Relaxed structures: Al4As3Sb

Films of Al4As3Sb with (010) faces were cut to different thicknesses. Each has the bulk's composition, and bare surfaces. Indices refer to the conventional cell of the ordered crystal (Cm). On the cubic axes of the simpler crystal in which As and Sb aren't told apart, (010) is of the type {110}. The in-plane lattice was held at the bulk's, and all atoms relaxed.

The (010) surface of Al4As3Sb (Cm), 4.1 Å film, relaxed in PBE (VASP):
16
Lattice="7.1732 0 0 -2.3983 13.5188 0 0 0 15.0719" pbc="T T F"
Sb -1.394 9.153 5.972
As 1.024 5.718 6.332
As 3.39 2.403 6.382
As 3.359 12.593 6.351
Al -0.995 6.811 7.214
Al 3.704 10.316 7.205
Al 3.784 0.168 7.345
Al 1.448 3.533 7.382
Al 2.585 6.927 7.727
Al 0.248 10.293 7.69
Al 0.204 0.051 7.858
Al 4.904 3.557 7.867
As 4.558 5.834 8.721
As 2.19 9.162 8.69
As -0.176 12.478 8.739
Sb -0.195 2.393 9.1

The (010) surface of Al4As3Sb (Cm), 6.2 Å film, relaxed in PBE (VASP):
24
Lattice="7.1732 0 0 -2.3983 13.5188 0 0 0 17.1439" pbc="T T F"
Sb -1.174 9.322 6.112
As 3.629 2.531 6.299
As 1.288 5.949 6.334
As 3.481 12.667 6.326
Al 1.498 3.57 6.885
Al -0.942 6.792 6.942
Al 3.65 10.301 6.923
Al 3.728 0.161 6.974
Sb -0.186 2.383 8.572
Al 4.452 3.261 8.572
As 4.625 5.788 8.572
Al 2.229 6.632 8.572
As 2.197 9.166 8.572
Al -0.17 10.023 8.572
As -0.221 12.552 8.572
Al 4.49 13.213 8.572
Al 3.728 0.161 10.17
Al -0.942 6.792 10.202
Al 3.65 10.301 10.221
Al 1.498 3.57 10.259
As 3.629 2.531 10.845
As 1.288 5.949 10.81
As 3.481 12.667 10.818
Sb -1.174 9.322 11.031

The (010) surface of Al4As3Sb (Cm), 8.3 Å film, relaxed in PBE (VASP):
32
Lattice="7.1732 0 0 -2.3983 13.5188 0 0 0 19.2158" pbc="T T F"
Sb -1.188 9.3 6.015
As 3.63 2.544 6.27
As 1.254 5.953 6.347
As 3.523 12.669 6.356
Al 1.538 3.598 6.983
Al 3.744 10.328 7.049
Al 3.822 0.226 7.09
Al -0.931 6.843 7.053
Al -0.052 10.103 8.337
Al 4.526 3.321 8.45
Al 2.262 6.682 8.496
Al 4.636 13.287 8.488
As 4.631 5.815 8.618
As 2.257 9.204 8.646
As -0.113 12.595 8.619
Sb -0.128 2.442 8.661
As 3.456 2.444 10.569
As 1.087 5.836 10.597
Sb -1.327 9.201 10.555
As 3.431 12.574 10.598
Al 5.835 6.527 10.728
Al 1.063 13.442 10.72
Al 3.327 10.08 10.765
Al 1.148 3.343 10.879
Al 2.623 6.985 12.126
Al 0.268 0.084 12.163
Al 4.944 3.568 12.166
Al 0.339 10.358 12.233
As 4.722 5.909 12.86
As 2.431 9.304 12.946
As 0.055 12.713 12.869
Sb 0.011 2.541 13.201

The (010) surface of Al4As3Sb (Cm), 10.4 Å film, relaxed in PBE (VASP):
40
Lattice="7.1732 0 0 -2.3983 13.5188 0 0 0 21.2878" pbc="T T F"
Sb -1.158 9.322 6.048
As 3.686 2.569 6.309
As 1.302 5.992 6.369
As 3.536 12.691 6.376
Al 1.578 3.625 6.928
Al -0.895 6.857 7.049
Al 3.754 10.345 7.021
Al 3.831 0.24 7.089
Al -0.053 10.106 8.397
Sb -0.11 2.44 8.532
Al 4.56 3.33 8.513
Al 2.299 6.705 8.535
Al 4.627 13.291 8.532
As 4.659 5.825 8.604
As 2.26 9.211 8.591
As -0.126 12.601 8.595
As 3.529 2.468 10.644
Al 1.229 3.396 10.644
As 1.177 5.893 10.644
Al 5.914 6.564 10.644
Sb -1.278 9.254 10.644
Al 3.348 10.105 10.644
As 3.439 12.597 10.644
Al 1.062 13.456 10.644
As 4.659 5.825 12.683
As 2.26 9.211 12.697
As -0.126 12.601 12.693
Sb -0.11 2.44 12.756
Al 4.56 3.33 12.775
Al 2.299 6.705 12.753
Al 4.627 13.291 12.756
Al -0.053 10.106 12.891
Al 3.831 0.24 14.198
Al -0.895 6.857 14.239
Al 3.754 10.345 14.266
Al 1.578 3.625 14.36
As 1.302 5.992 14.919
As 3.536 12.691 14.911
As 3.686 2.569 14.979
Sb -1.158 9.322 15.24
